Magnetic moments of EuPbSiO4 (P212121)

The starting structure is that of SrPbGeO4 (P212121), with Sr replaced by Eu, and Ge replaced by Si.

VASP relaxed the atoms and the lattice in PBE+U, with PBE PAW potentials (O, Si, Eu, Pb_d), a 520 eV cutoff, Gaussian smearing of 0.05 eV, U = 6 eV on Eu f and 4×3×2 k-points along the computed cell's own vectors. The spins are collinear and spin–orbit coupling is left out, so no moment has an orbital part. An atom's moment is the part within a sphere round it, so the atoms' moments needn't add up to the cell's. In a test, a search of spin orders like the one below ended with antiparallel spins for three in four known antiferromagnets, and with parallel ones for seven in eight ferromagnets.

Computing times, on virtual CPUs of a shared Intel Xeon server
Method | k-points | Work | Runs | Total CPU time
PBE+U (VASP) | 4×3×2 | 1 cell of 28 atoms, relaxed | 5 | 10 h
A total includes any relaxation, mostly from another method's geometry, and further runs for band edges, spin states, other properties or references, whose cells and meshes can differ.

The PBE+U formation energy is against the pure elements, each relaxed by the same method. It includes the fitted corrections of Wang et al. (2021) that the Materials Project uses: −0.687 eV for each O. In a test on known compounds, such values lay typically 0.05 eV per atom from measured enthalpies, and over 0.18 in one case of ten. It doesn't show whether the crystal is stable against other compounds.

The crystal is orthorhombic (P212121). Its 28-atom cell in extended XYZ format, in Å:
28
Lattice="5.9014 0 0 0 7.3236 0 0 0 9.8321" pbc="T T T"
O 2.741 0.426 9.218
O 5.692 3.236 0.614
O 0.21 6.898 4.302
O 3.16 4.088 5.53
O 4.375 0.384 1.636
O 1.425 3.277 8.196
O 4.477 6.939 6.552
O 1.526 4.046 3.28
O 3.466 5.475 0.567
O 0.515 5.51 9.265
O 5.386 1.848 5.483
O 2.436 1.813 4.349
O 1.73 7.252 1.812
O 4.681 3.733 8.02
O 1.221 0.071 6.728
O 4.172 3.591 3.104
Si 3.082 7.059 0.86
Si 0.132 3.927 8.972
Si 5.77 0.265 5.776
Si 2.819 3.397 4.056
Eu 2.832 5.498 7.808
Eu 5.783 5.488 2.024
Eu 0.118 1.826 2.892
Eu 3.069 1.836 6.94
Pb 2.603 6.859 4.046
Pb 5.554 4.126 5.786
Pb 0.348 0.464 8.962
Pb 3.298 3.197 0.87

Spin moments in μB, in the same order of atoms:
PBE+U: −0.01 −0.01 −0.01 −0.01 −0.01 −0.01 −0.01 −0.01 −0.01 −0.01 −0.01 −0.01 −0.01 −0.01 −0.01 −0.01 0.00 0.00 0.00 0.00 6.73 6.73 6.73 6.73 0.00 0.00 0.00 0.00

Net spin moment of the 28-atom cell: PBE+U gives 28.00 μB
Formation energy: PBE+U gives −2.850 eV/atom
Volume: PBE+U gives 15.18 Å³ per atom

In PBE+U the state given has parallel spins, and a gap at the computed k-points. Its spins started with sizes of 7 μB on Eu. The crystal was first relaxed from a start with parallel spins, and two other patterns of signs were then tried at that geometry. The first state is the one given. The nearest other had antiparallel spins that cancel, and lay within 1 meV per atom of Eu of it, above or below. So small a difference leaves the true order open. The relaxation kept the symmetry of the atoms and their starting spins. Any distortions of under 0.02 Å were then averaged out.